Relaxed structures: SrCu2GeSb2

Biaxial strain was applied to SrCu2GeSb2 in the (0001) plane. Positive strain is tensile. Indices refer to the conventional cell of the ordered crystal (P-3m1). The atoms and the rest of the lattice relaxed, so that the only stress is the imposed one.

SrCu2GeSb2 (P-3m1), -2% biaxial strain in the (0001) plane, relaxed in r2SCAN:
{"group": "P-3m1", "cell": {"a": 4.434, "c": 7.95}, "sites": [["Cu", "2d", "1/3", "2/3", 0.3328], ["Ge", "1b", 0, 0, 0.5], ["Sb", "2d", "1/3", "2/3", 0.7304], ["Sr", "1a", 0, 0, 0]]}

SrCu2GeSb2 (P-3m1), -2% biaxial strain in the (0001) plane, relaxed in PBEsol:
{"group": "P-3m1", "cell": {"a": 4.419, "c": 7.639}, "sites": [["Cu", "2d", "1/3", "2/3", 0.3459], ["Ge", "1b", 0, 0, 0.5], ["Sb", "2d", "1/3", "2/3", 0.7302], ["Sr", "1a", 0, 0, 0]]}

SrCu2GeSb2 (P-3m1), -2% biaxial strain in the (0001) plane, relaxed in r2SCAN+SOC:
{"group": "P-3m1", "cell": {"a": 4.436, "c": 7.94}, "sites": [["Cu", "2d", "1/3", "2/3", 0.3339], ["Ge", "1b", 0, 0, 0.5], ["Sb", "2d", "1/3", "2/3", 0.7306], ["Sr", "1a", 0, 0, 0]]}

SrCu2GeSb2 (P-3m1), -2% biaxial strain in the (0001) plane, relaxed in HSE06:
{"group": "P-3m1", "cell": {"a": 4.462, "c": 7.875}, "sites": [["Cu", "2d", "1/3", "2/3", 0.335], ["Ge", "1b", 0, 0, 0.5], ["Sb", "2d", "1/3", "2/3", 0.7293], ["Sr", "1a", 0, 0, 0]]}

SrCu2GeSb2 (P-3m1), -1% biaxial strain in the (0001) plane, relaxed in r2SCAN:
{"group": "P-3m1", "cell": {"a": 4.48, "c": 7.792}, "sites": [["Cu", "2d", "1/3", "2/3", 0.343], ["Ge", "1b", 0, 0, 0.5], ["Sb", "2d", "1/3", "2/3", 0.7293], ["Sr", "1a", 0, 0, 0]]}

SrCu2GeSb2 (P-3m1), -1% biaxial strain in the (0001) plane, relaxed in PBEsol:
{"group": "P-3m1", "cell": {"a": 4.464, "c": 7.532}, "sites": [["Cu", "2d", "1/3", "2/3", 0.3472], ["Ge", "1b", 0, 0, 0.5], ["Sb", "2d", "1/3", "2/3", 0.7297], ["Sr", "1a", 0, 0, 0]]}

SrCu2GeSb2 (P-3m1), -1% biaxial strain in the (0001) plane, relaxed in r2SCAN+SOC:
{"group": "P-3m1", "cell": {"a": 4.481, "c": 7.783}, "sites": [["Cu", "2d", "1/3", "2/3", 0.3437], ["Ge", "1b", 0, 0, 0.5], ["Sb", "2d", "1/3", "2/3", 0.7294], ["Sr", "1a", 0, 0, 0]]}

SrCu2GeSb2 (P-3m1), -1% biaxial strain in the (0001) plane, relaxed in HSE06:
{"group": "P-3m1", "cell": {"a": 4.507, "c": 7.762}, "sites": [["Cu", "2d", "1/3", "2/3", 0.3401], ["Ge", "1b", 0, 0, 0.5], ["Sb", "2d", "1/3", "2/3", 0.7288], ["Sr", "1a", 0, 0, 0]]}

SrCu2GeSb2 (P-3m1), +1% biaxial strain in the (0001) plane, relaxed in r2SCAN:
{"group": "P-3m1", "cell": {"a": 4.57, "c": 7.584}, "sites": [["Cu", "2d", "1/3", "2/3", 0.3516], ["Ge", "1b", 0, 0, 0.5], ["Sb", "2d", "1/3", "2/3", 0.7285], ["Sr", "1a", 0, 0, 0]]}

SrCu2GeSb2 (P-3m1), +1% biaxial strain in the (0001) plane, relaxed in PBEsol:
{"group": "P-3m1", "cell": {"a": 4.554, "c": 7.351}, "sites": [["Cu", "2d", "1/3", "2/3", 0.3483], ["Ge", "1b", 0, 0, 0.5], ["Sb", "2d", "1/3", "2/3", 0.729], ["Sr", "1a", 0, 0, 0]]}

SrCu2GeSb2 (P-3m1), +1% biaxial strain in the (0001) plane, relaxed in r2SCAN+SOC:
{"group": "P-3m1", "cell": {"a": 4.572, "c": 7.576}, "sites": [["Cu", "2d", "1/3", "2/3", 0.3518], ["Ge", "1b", 0, 0, 0.5], ["Sb", "2d", "1/3", "2/3", 0.7286], ["Sr", "1a", 0, 0, 0]]}

SrCu2GeSb2 (P-3m1), +1% biaxial strain in the (0001) plane, relaxed in HSE06:
{"group": "P-3m1", "cell": {"a": 4.598, "c": 7.586}, "sites": [["Cu", "2d", "1/3", "2/3", 0.3464], ["Ge", "1b", 0, 0, 0.5], ["Sb", "2d", "1/3", "2/3", 0.7285], ["Sr", "1a", 0, 0, 0]]}

SrCu2GeSb2 (P-3m1), +2% biaxial strain in the (0001) plane, relaxed in r2SCAN:
{"group": "P-3m1", "cell": {"a": 4.615, "c": 7.503}, "sites": [["Cu", "2d", "1/3", "2/3", 0.3534], ["Ge", "1b", 0, 0, 0.5], ["Sb", "2d", "1/3", "2/3", 0.7283], ["Sr", "1a", 0, 0, 0]]}

SrCu2GeSb2 (P-3m1), +2% biaxial strain in the (0001) plane, relaxed in PBEsol:
{"group": "P-3m1", "cell": {"a": 4.599, "c": 7.271}, "sites": [["Cu", "2d", "1/3", "2/3", 0.3481], ["Ge", "1b", 0, 0, 0.5], ["Sb", "2d", "1/3", "2/3", 0.7288], ["Sr", "1a", 0, 0, 0]]}

SrCu2GeSb2 (P-3m1), +2% biaxial strain in the (0001) plane, relaxed in r2SCAN+SOC:
{"group": "P-3m1", "cell": {"a": 4.617, "c": 7.495}, "sites": [["Cu", "2d", "1/3", "2/3", 0.3534], ["Ge", "1b", 0, 0, 0.5], ["Sb", "2d", "1/3", "2/3", 0.7284], ["Sr", "1a", 0, 0, 0]]}

SrCu2GeSb2 (P-3m1), +2% biaxial strain in the (0001) plane, relaxed in HSE06:
{"group": "P-3m1", "cell": {"a": 4.644, "c": 7.513}, "sites": [["Cu", "2d", "1/3", "2/3", 0.3484], ["Ge", "1b", 0, 0, 0.5], ["Sb", "2d", "1/3", "2/3", 0.7286], ["Sr", "1a", 0, 0, 0]]}

SrCu2GeSb2 (P-3m1), +2% biaxial strain in the (0001) plane, other dimensions held, relaxed in r2SCAN:
{"group": "P-3m1", "cell": {"a": 4.615, "c": 7.674}, "sites": [["Cu", "2d", "1/3", "2/3", 0.3549], ["Ge", "1b", 0, 0, 0.5], ["Sb", "2d", "1/3", "2/3", 0.7267], ["Sr", "1a", 0, 0, 0]]}

SrCu2GeSb2 (P-3m1), +2% biaxial strain in the (0001) plane, other dimensions held, relaxed in PBEsol:
{"group": "P-3m1", "cell": {"a": 4.599, "c": 7.437}, "sites": [["Cu", "2d", "1/3", "2/3", 0.3517], ["Ge", "1b", 0, 0, 0.5], ["Sb", "2d", "1/3", "2/3", 0.7269], ["Sr", "1a", 0, 0, 0]]}

SrCu2GeSb2 (P-3m1), +2% biaxial strain in the (0001) plane, other dimensions held, relaxed in r2SCAN+SOC:
{"group": "P-3m1", "cell": {"a": 4.617, "c": 7.669}, "sites": [["Cu", "2d", "1/3", "2/3", 0.3551], ["Ge", "1b", 0, 0, 0.5], ["Sb", "2d", "1/3", "2/3", 0.7268], ["Sr", "1a", 0, 0, 0]]}

SrCu2GeSb2 (P-3m1), +2% biaxial strain in the (0001) plane, other dimensions held, relaxed in HSE06:
{"group": "P-3m1", "cell": {"a": 4.644, "c": 7.669}, "sites": [["Cu", "2d", "1/3", "2/3", 0.3496], ["Ge", "1b", 0, 0, 0.5], ["Sb", "2d", "1/3", "2/3", 0.7269], ["Sr", "1a", 0, 0, 0]]}
